Computed properties of Ag2GeSbS4 (Pmn21)

The starting structure is a calculated one from the Alexandria database (agm004785384).

How was it computed?
The geometry is from r2SCAN (our DFT code, 500 eV cutoff) under symmetry constraints. Values from PBEsol (our DFT code) and the machine-learned potential PET-OMAD-S follow a separate relaxation.

Computing times, on virtual CPUs of a shared AMD EPYC server
Method | k-points | One run
r2SCAN (our DFT code) | 3×5×6 | 2.1 min on 1 CPU
r2SCAN (VASP) | 3×5×6 | not given
PBEsol (our DFT code) | 3×5×6 | 89 s on 1 CPU
r2SCAN+D3(BJ)-ATM (our DFT code) | 3×5×6 | 62 s on 1 CPU
HSE06 (our DFT code) | 3×5×6 | 91 s on 8 CPUs
HISS (our DFT code) | 3×5×6 | 90 s on 8 CPUs
PET-OMAD-S | n/a | under 1 s on 1 CPU
One run is the wall time to compute the 16-atom cell from scratch, at fixed geometry with those k-points, plus any analysis of its bands, orbitals and charges, which differs between methods.

The formation energy's elemental references include the S8 molecule. The density of states is a broadened average over interpolated bands, and can be 20% or more from the value at the Fermi level itself.

What does the calculation predict?
Property | r2SCAN | PBEsol | PET-OMAD-S
Formation energy (eV/atom) | −0.203 | −0.164 | −0.163
Volume per atom (Å³) | 22.57 | 20.96 | 22.11
Bulk modulus (GPa) | n/a | n/a | 43
Density of states within 0.4 eV of E_F (states/eV per atom) | 0.12 | 0.22 | n/a
Highest phonon at Γ (cm⁻¹) | n/a | 287 | 306

It has no band gap in r2SCAN. It has none in HSE06 or HISS either.

What is known of its stability?
At 0 K, PET-OMAD-S finds no imaginary vibration in a supercell of 64 atoms.

Where are the atoms?
The crystal is orthorhombic (Pmn21). Its primitive cell in extended XYZ format, in Å:
16
Lattice="9.7509 0 0 0 6.2005 0 0 0 5.9726" pbc="T T T"
S 0 2.048 5.163
S 4.875 4.152 2.176
S 0 4.291 2.24
S 4.875 1.91 5.226
S 2.265 1.405 2.435
S 2.611 4.795 5.421
S 7.486 1.405 2.435
S 7.14 4.795 5.421
Ge 0 2 2.783
Ge 4.875 4.201 5.769
Ag 2.397 1.156 5.852
Ag 2.479 5.044 2.866
Ag 7.354 1.156 5.852
Ag 7.272 5.044 2.866
Sb 0 4.471 5.711
Sb 4.875 1.729 2.725